NbIr3AlSi (I4/mmm)

This crystal was derived from MoIr3Al2 (P4/mmm) by replacing Mo by Nb, then replacing 50% of the Al by Si in an ordered pattern.

VASP relaxed the cell in r2SCAN, with PBE PAW potentials (Al, Si, Nb_sv, Ir), a 450 eV cutoff, Gaussian smearing of 0.1 eV. A copy was also relaxed with PBEsol (VASP), the machine-learned potential MACE-MPA-0 and GAM (VASP).

Computing times, on virtual CPUs of a shared Intel Xeon server
Method | k-points | One run
r2SCAN (VASP) | 7×7×7 | 3.4 min on 2 CPUs
PBEsol (VASP) | 7×7×7 | 3.8 min on 1 CPU
GAM (VASP) | 7×7×7 | 4.8 min on 1 CPU
MACE-MPA-0 | n/a | under 1 s on 1 CPU
One run is the wall time to compute the 12-atom cell from scratch, at fixed geometry with those k-points, plus any analysis of its bands, orbitals and charges, which differs between methods.

GAM is a nonseparable gradient functional of the Minnesota family, made for molecules, including those with transition metals. The density of states is a broadened average over interpolated bands, and can be 20% or more from the value at the Fermi level itself.

data_NbIr3AlSi
_symmetry_space_group_name_H-M 'I4/mmm'
_symmetry_Int_Tables_number 139
_cell_length_a 4.082
_cell_length_b 4.082
_cell_length_c 20.182
_cell_angle_alpha 90
_cell_angle_beta 90
_cell_angle_gamma 90
loop_
_atom_site_label
_atom_site_fract_x
_atom_site_fract_y
_atom_site_fract_z
Si1 0 0 0.1701
Al1 0 0 0.3277
Nb1 0 0 0
Nb2 0 0 0.5
Ir1 0 0.5 0.25
Ir2 0 0.5 0.1

Property | Method and value
Formation energy (eV/atom) | r2SCAN gives −0.801, PBEsol gives −0.751, MACE-MPA-0 gives −0.711, GAM gives −0.867
Volume per atom (Å³) | r2SCAN gives 14.01, PBEsol gives 13.88, MACE-MPA-0 gives 14.17, GAM gives 13.98
Bulk modulus (GPa) | MACE-MPA-0 gives 279
Density of states within 0.4 eV of E_F (states/eV per atom) | r2SCAN gives 0.27, PBEsol gives 0.32, GAM gives 0.37

It has no band gap in r2SCAN, and the states at the Fermi level are mainly Ir d and Nb d.

At 0 K, MACE-MPA-0 finds no imaginary vibration in a supercell of 48 atoms. Its r2SCAN energy of mixing from NbIr3Al2 and NbIr3Si2 in the P4/mmm structure is −39 meV/atom.